Relaxed structures: LaRhPdGa2

One point defect at a time was put into LaRhPdGa2: Rh vacancy; Pd-on-Rh antisite. The perfect cell has 30 atoms. Its lattice was held, and the atoms relaxed.

LaRhPdGa2 (P4/nmm), relaxed in PBEsol:
{"group": "P4/nmm", "origin": 2, "cell": {"a": 4.326, "c": 10.0}, "sites": [["Ga", "2b", 0.25, 0.75, 0.5], ["Ga", "2c", 0.25, 0.25, 0.1206], ["La", "2c", 0.25, 0.25, 0.7605], ["Pd", "2c", 0.25, 0.25, 0.3698], ["Rh", "2a", 0.25, 0.75, 0]]}

LaRhPdGa2 (P4/nmm), relaxed in r2SCAN+D3(BJ):
{"group": "P4/nmm", "origin": 2, "cell": {"a": 4.346, "c": 9.987}, "sites": [["Ga", "2b", 0.25, 0.75, 0.5], ["Ga", "2c", 0.25, 0.25, 0.1194], ["La", "2c", 0.25, 0.25, 0.7595], ["Pd", "2c", 0.25, 0.25, 0.37], ["Rh", "2a", 0.25, 0.75, 0]]}

A neutral Rh vacancy in LaRhPdGa2 (P4/nmm), 30-atom cell, relaxed in r2SCAN:
{"group": "C222", "cell": {"a": 6.176, "b": 18.527, "c": 10.05}, "sites": [["Ga", "2c", 0, 0.5, 0.5], ["Ga", "2d", 0, 0, 0.5], ["Ga", "4h", 0, 0.1627, 0.5], ["Ga", "4h", 0, 0.3387, 0.5], ["Ga", "4k", 0.25, 0.25, 0.8755], ["Ga", "8l", 0.2293, 0.0802, 0.1035], ["La", "4k", 0.25, 0.25, 0.241], ["La", "8l", 0.2389, 0.4166, 0.7642], ["Pd", "4k", 0.25, 0.25, 0.6229], ["Pd", "8l", 0.2442, 0.0809, 0.3595], ["Rh", "2b", 0, 0.5, 0], ["Rh", "4g", 0, 0.1727, 0], ["Rh", "4g", 0, 0.3346, 0]]}

A neutral Rh vacancy in LaRhPdGa2 (P4/nmm), 30-atom cell, relaxed in PBEsol:
{"group": "C222", "cell": {"a": 6.118, "b": 18.354, "c": 10.0}, "sites": [["Ga", "2c", 0, 0.5, 0.5], ["Ga", "2d", 0, 0, 0.5], ["Ga", "4h", 0, 0.1619, 0.5], ["Ga", "4h", 0, 0.3393, 0.5], ["Ga", "4k", 0.25, 0.25, 0.8717], ["Ga", "8l", 0.2237, 0.0793, 0.1025], ["La", "4k", 0.25, 0.25, 0.2406], ["La", "8l", 0.2356, 0.4164, 0.7646], ["Pd", "4k", 0.25, 0.25, 0.6213], ["Pd", "8l", 0.2439, 0.0805, 0.3574], ["Rh", "2b", 0, 0.5, 0], ["Rh", "4g", 0, 0.1741, 0], ["Rh", "4g", 0, 0.3348, 0]]}

A neutral Rh vacancy in LaRhPdGa2 (P4/nmm), 30-atom cell, relaxed in r2SCAN+D3(BJ):
{"group": "C222", "cell": {"a": 6.146, "b": 18.437, "c": 9.987}, "sites": [["Ga", "2c", 0, 0.5, 0.5], ["Ga", "2d", 0, 0, 0.5], ["Ga", "4h", 0, 0.1623, 0.5], ["Ga", "4h", 0, 0.339, 0.5], ["Ga", "4k", 0.25, 0.25, 0.8744], ["Ga", "8l", 0.2271, 0.0797, 0.1029], ["La", "4k", 0.25, 0.25, 0.2411], ["La", "8l", 0.2383, 0.4166, 0.764], ["Pd", "4k", 0.25, 0.25, 0.6222], ["Pd", "8l", 0.2439, 0.0808, 0.3588], ["Rh", "2b", 0, 0.5, 0], ["Rh", "4g", 0, 0.1729, 0], ["Rh", "4g", 0, 0.3347, 0]]}

A neutral Pd-on-Rh antisite in LaRhPdGa2 (P4/nmm), 30-atom cell, relaxed in r2SCAN:
{"group": "C222", "cell": {"a": 6.176, "b": 18.527, "c": 10.05}, "sites": [["Ga", "2c", 0, 0.5, 0.5], ["Ga", "2d", 0, 0, 0.5], ["Ga", "4h", 0, 0.1673, 0.5], ["Ga", "4h", 0, 0.3329, 0.5], ["Ga", "4k", 0.25, 0.25, 0.882], ["Ga", "8l", 0.2466, 0.4161, 0.1212], ["La", "4k", 0.25, 0.25, 0.2416], ["La", "8l", 0.2486, 0.4155, 0.7562], ["Pd", "2a", 0, 0, 0], ["Pd", "4k", 0.25, 0.25, 0.631], ["Pd", "8l", 0.2495, 0.0835, 0.3708], ["Rh", "2b", 0, 0.5, 0], ["Rh", "4g", 0, 0.1657, 0], ["Rh", "4g", 0, 0.3336, 0]]}

A neutral Pd-on-Rh antisite in LaRhPdGa2 (P4/nmm), 30-atom cell, relaxed in PBEsol:
{"group": "C222", "cell": {"a": 6.118, "b": 18.354, "c": 10.0}, "sites": [["Ga", "2c", 0, 0.5, 0.5], ["Ga", "2d", 0, 0, 0.5], ["Ga", "4h", 0, 0.1674, 0.5], ["Ga", "4h", 0, 0.3328, 0.5], ["Ga", "4k", 0.25, 0.25, 0.8803], ["Ga", "8l", 0.247, 0.4162, 0.1233], ["La", "4k", 0.25, 0.25, 0.2408], ["La", "8l", 0.2484, 0.4154, 0.7567], ["Pd", "2a", 0, 0, 0], ["Pd", "4k", 0.25, 0.25, 0.6313], ["Pd", "8l", 0.2495, 0.0835, 0.371], ["Rh", "2b", 0, 0.5, 0], ["Rh", "4g", 0, 0.1656, 0], ["Rh", "4g", 0, 0.3337, 0]]}

A neutral Pd-on-Rh antisite in LaRhPdGa2 (P4/nmm), 30-atom cell, relaxed in r2SCAN+D3(BJ):
{"group": "C222", "cell": {"a": 6.146, "b": 18.437, "c": 9.987}, "sites": [["Ga", "2c", 0, 0.5, 0.5], ["Ga", "2d", 0, 0, 0.5], ["Ga", "4h", 0, 0.1673, 0.5], ["Ga", "4h", 0, 0.3329, 0.5], ["Ga", "4k", 0.25, 0.25, 0.8813], ["Ga", "8l", 0.2467, 0.4161, 0.1217], ["La", "4k", 0.25, 0.25, 0.2421], ["La", "8l", 0.2487, 0.4155, 0.7559], ["Pd", "2a", 0, 0, 0], ["Pd", "4k", 0.25, 0.25, 0.6309], ["Pd", "8l", 0.2494, 0.0834, 0.3708], ["Rh", "2b", 0, 0.5, 0], ["Rh", "4g", 0, 0.1657, 0], ["Rh", "4g", 0, 0.3336, 0]]}
